Relaxed structures: Al3B5N8

In Al3B5N8, a fraction x of the Al atoms was replaced by Sc. Every composition used one cell of 16 atoms with 3 of these sites, and the atoms and the lattice relaxed.

ScAl2B5N8 (Cm), relaxed in PBEsol (Quantum ESPRESSO):
{"group": "Cm", "cell": {"a": 9.699, "b": 5.639, "c": 4.915, "beta": 110.76}, "sites": [["Al", "2a", 0.0061, 0.5, 0.0163], ["Al", "2a", 0.4969, 0.5, 0.9913], ["B", "2a", 0.2494, 0.5, 0.4947], ["B", "4b", 0.0019, 0.2381, 0.5022], ["B", "4b", 0.2468, 0.2579, 0.9988], ["N", "2a", 0.0484, 0, 0.3907], ["N", "2a", 0.0689, 0.5, 0.4061], ["N", "2a", 0.2969, 0.5, 0.8454], ["N", "2a", 0.305, 0, 0.9422], ["N", "4b", 0.0689, 0.2515, 0.8483], ["N", "4b", 0.314, 0.2904, 0.3496], ["Sc", "2a", 0.2652, 0, 0.5152]]}

Sc2AlB5N8 (Cm), unstable to distortion according to a learned potential, relaxed in PBEsol (Quantum ESPRESSO):
{"group": "Cm", "cell": {"a": 9.986, "b": 5.595, "c": 5.055, "beta": 96.8}, "sites": [["Al", "2a", 0.496, 0, 0.0736], ["B", "2a", 0.2827, 0.5, 0.4117], ["B", "4b", 0.0528, 0.2443, 0.6009], ["B", "4b", 0.2237, 0.2095, 0.9921], ["N", "2a", 0.0224, 0.5, 0.4621], ["N", "2a", 0.0672, 0, 0.4671], ["N", "2a", 0.3022, 0, 0.9029], ["N", "2a", 0.312, 0.5, 0.6954], ["N", "4b", 0.0796, 0.2538, 0.8973], ["N", "4b", 0.288, 0.2903, 0.2454], ["Sc", "2a", 0.2924, 0, 0.4916], ["Sc", "2a", 0.4368, 0.5, 0.0241]]}

Sc3B5N8 (Cm), unstable to distortion according to a learned potential, relaxed in PBEsol (Quantum ESPRESSO):
{"group": "Cm", "cell": {"a": 9.973, "b": 5.323, "c": 5.665, "beta": 97.07}, "sites": [["B", "2a", 0.3029, 0.5, 0.3556], ["B", "4b", 0.0572, 0.2512, 0.6442], ["B", "4b", 0.2174, 0.1911, 0.9975], ["N", "2a", 0.0196, 0.5, 0.5268], ["N", "2a", 0.0761, 0, 0.5241], ["N", "2a", 0.2953, 0, 0.8787], ["N", "2a", 0.3096, 0.5, 0.6064], ["N", "4b", 0.0779, 0.2547, 0.9138], ["N", "4b", 0.3037, 0.2726, 0.2095], ["Sc", "2a", 0.2875, 0, 0.5104], ["Sc", "2a", 0.4129, 0.5, 0.9223], ["Sc", "2a", 0.4837, 0, 0.1456]]}
